Relaxed structures: YScAl2O6

Biaxial strain was applied to YScAl2O6 in the (10-10) plane. Positive strain is tensile. The atoms and the rest of the lattice relaxed, so that the only stress is the imposed one.

YScAl2O6 (P-3m1), -0.5% biaxial strain in the (10-10) plane, relaxed in PBE (VASP):
{"group": "C2/m", "cell": {"a": 5.846, "b": 3.342, "c": 11.508, "beta": 90.05}, "sites": [["Al", "4i", 0.1659, 0.5, 0.7431], ["O", "4i", 0.0015, 0, 0.257], ["O", "4i", 0.1671, 0.5, 0.5834], ["O", "4i", 0.1676, 0.5, 0.9037], ["Sc", "2c", 0, 0, 0.5], ["Y", "2a", 0, 0, 0]]}

YScAl2O6 (P-3m1), +0.5% biaxial strain in the (10-10) plane, relaxed in PBE (VASP):
{"group": "C2/m", "cell": {"a": 5.79, "b": 3.376, "c": 11.623, "beta": 90.05}, "sites": [["Al", "4i", 0.1675, 0.5, 0.2568], ["O", "4i", 0.0015, 0, 0.2569], ["O", "4i", 0.1657, 0.5, 0.0966], ["O", "4i", 0.1662, 0.5, 0.4162], ["Sc", "2c", 0, 0, 0.5], ["Y", "2a", 0, 0, 0]]}

YScAl2O6 (P-3m1), +1% biaxial strain in the (10-10) plane, relaxed in PBE (VASP):
{"group": "C2/m", "cell": {"a": 5.762, "b": 3.393, "c": 11.681, "beta": 90.09}, "sites": [["Al", "4i", 0.1683, 0.5, 0.2568], ["O", "4i", 0.003, 0, 0.2569], ["O", "4i", 0.1648, 0.5, 0.0967], ["O", "4i", 0.1658, 0.5, 0.416], ["Sc", "2c", 0, 0, 0.5], ["Y", "2a", 0, 0, 0]]}

YScAl2O6 (P-3m1), +1% biaxial strain in the (10-10) plane, other dimensions held, relaxed in PBE (VASP):
{"group": "C2/m", "cell": {"a": 5.818, "b": 3.393, "c": 11.681, "beta": 90.0}, "sites": [["Al", "4i", 0.1675, 0.5, 0.2568], ["O", "4i", 0.0015, 0, 0.2569], ["O", "4i", 0.1657, 0.5, 0.0965], ["O", "4i", 0.1663, 0.5, 0.4161], ["Sc", "2c", 0, 0, 0.5], ["Y", "2a", 0, 0, 0]]}
